Relaxed structures: SrCo2As2

In SrCo2As2, one Co atom in 10 was replaced by Ni, Cu or Pt. All runs used one cell of 25 atoms, in which the atoms and the lattice relaxed.

Ni substituting for Co in SrCo2As2 (I4/mmm), 1 in 10, spin-polarized, relaxed in PBE (VASP):
{"group": "I-4", "cell": {"a": 8.91, "c": 11.618}, "sites": [["As", "4f", 0, 0.5, 0.6041], ["As", "8g", 0.1009, 0.8004, 0.1041], ["As", "8g", 0.1011, 0.7966, 0.3939], ["Co", "2a", 0, 0, 0], ["Co", "8g", 0.0989, 0.2998, 0.0004], ["Co", "8g", 0.1002, 0.2991, 0.5004], ["Ni", "2b", 0, 0, 0.5], ["Sr", "2c", 0, 0.5, 0.25], ["Sr", "8g", 0.0996, 0.8002, 0.7493]]}

Cu substituting for Co in SrCo2As2 (I4/mmm), 1 in 10, spin-polarized, relaxed in PBE (VASP):
{"group": "I-4", "cell": {"a": 8.957, "c": 11.561}, "sites": [["As", "4f", 0, 0.5, 0.6043], ["As", "8g", 0.1004, 0.8003, 0.1037], ["As", "8g", 0.1026, 0.7926, 0.3926], ["Co", "2a", 0, 0, 0], ["Co", "8g", 0.0988, 0.2992, 0.9995], ["Co", "8g", 0.1012, 0.301, 0.501], ["Cu", "2b", 0, 0, 0.5], ["Sr", "2c", 0, 0.5, 0.25], ["Sr", "8g", 0.0993, 0.8004, 0.7489]]}

Pt substituting for Co in SrCo2As2 (I4/mmm), 1 in 10, spin-polarized, relaxed in PBE (VASP):
{"group": "I-4", "cell": {"a": 8.963, "c": 11.642}, "sites": [["As", "4f", 0, 0.5, 0.6047], ["As", "8g", 0.1021, 0.8006, 0.1038], ["As", "8g", 0.1076, 0.7844, 0.3913], ["Co", "2a", 0, 0, 0], ["Co", "8g", 0.0935, 0.2981, 0.998], ["Co", "8g", 0.0992, 0.2982, 0.5006], ["Pt", "2b", 0, 0, 0.5], ["Sr", "2c", 0, 0.5, 0.25], ["Sr", "8g", 0.0978, 0.8011, 0.7479]]}
